Relaxed structures: Tl2HfCl4Br2

In Tl2HfCl4Br2, a fraction x of the Br atoms was replaced by I. Every composition used one cell of 9 atoms with 2 of these sites, and the atoms and the lattice relaxed.

Tl2HfCl4Br2 (C2/m), relaxed in PBEsol (GPAW):
{"group": "C2/m", "cell": {"a": 12.585, "b": 6.967, "c": 7.137, "beta": 124.46}, "sites": [["Br", "4i", 0.2478, 0, 0.1823], ["Cl", "8j", 0.0317, 0.2458, 0.27], ["Hf", "2a", 0, 0, 0], ["Tl", "4i", 0.2463, 0, 0.7179]]}

Tl2HfCl4Br2 (C2/m), relaxed in rMS-RPBEl (VASP) (doubtful: it relaxed to a cell whose proportions differ from the given one's by over 8%):
{"group": "C2/m", "cell": {"a": 13.356, "b": 7.564, "c": 7.938, "beta": 119.23}, "sites": [["Br", "4i", 0.2063, 0, 0.3063], ["Cl", "8j", 0.0628, 0.2294, 0.8518], ["Hf", "2a", 0, 0, 0], ["Tl", "4i", 0.2458, 0.5, 0.2171]]}

Tl2HfCl4Br2 (C2/m), relaxed in vdW-DF-C09 (SIESTA):
{"group": "C2/m", "cell": {"a": 12.371, "b": 6.942, "c": 6.971, "beta": 123.94}, "sites": [["Br", "4i", 0.2461, 0.5, 0.7762], ["Cl", "8j", 0.0133, 0.2473, 0.2595], ["Hf", "2a", 0, 0, 0], ["Tl", "4i", 0.2483, 0, 0.7326]]}

Tl2HfCl4IBr (Cm), relaxed in r2SCAN (VASP):
{"group": "Cm", "cell": {"a": 13.105, "b": 7.153, "c": 7.283, "beta": 123.43}, "sites": [["Br", "2a", 0.2419, 0, 0.3045], ["Cl", "4b", 0.0302, 0.24, 0.8007], ["Cl", "4b", 0.4713, 0.2606, 0.2081], ["Hf", "2a", 0.0067, 0, 0.0115], ["I", "2a", 0.2463, 0.5, 0.6819], ["Tl", "2a", 0.2502, 0.5, 0.2004], ["Tl", "2a", 0.252, 0, 0.7842]]}

Tl2HfCl4IBr (Cm), relaxed in vdW-DF-C09 (SIESTA):
{"group": "Cm", "cell": {"a": 12.697, "b": 6.977, "c": 7.054, "beta": 122.99}, "sites": [["Br", "2a", 0.2505, 0, 0.2002], ["Cl", "4b", 0.0204, 0.2461, 0.2595], ["Cl", "4b", 0.4782, 0.2556, 0.7334], ["Hf", "2a", 0.0075, 0, 0.0044], ["I", "2a", 0.2394, 0.5, 0.7932], ["Tl", "2a", 0.2498, 0, 0.7193], ["Tl", "2a", 0.2555, 0.5, 0.2971]]}

Tl2HfCl4I2 (C2/m), relaxed in r2SCAN (VASP):
{"group": "C2/m", "cell": {"a": 13.364, "b": 7.191, "c": 7.356, "beta": 122.86}, "sites": [["Cl", "8j", 0.0299, 0.2382, 0.7996], ["Hf", "2a", 0, 0, 0], ["I", "4i", 0.2477, 0.5, 0.6813], ["Tl", "4i", 0.2475, 0.5, 0.1943]]}

Tl2HfCl4I2 (C2/m), relaxed in vdW-DF-C09 (SIESTA):
{"group": "C2/m", "cell": {"a": 12.951, "b": 6.997, "c": 7.13, "beta": 122.41}, "sites": [["Cl", "8j", 0.0236, 0.2442, 0.2624], ["Hf", "2a", 0, 0, 0], ["I", "4i", 0.2405, 0.5, 0.8026], ["Tl", "4i", 0.2459, 0, 0.6965]]}
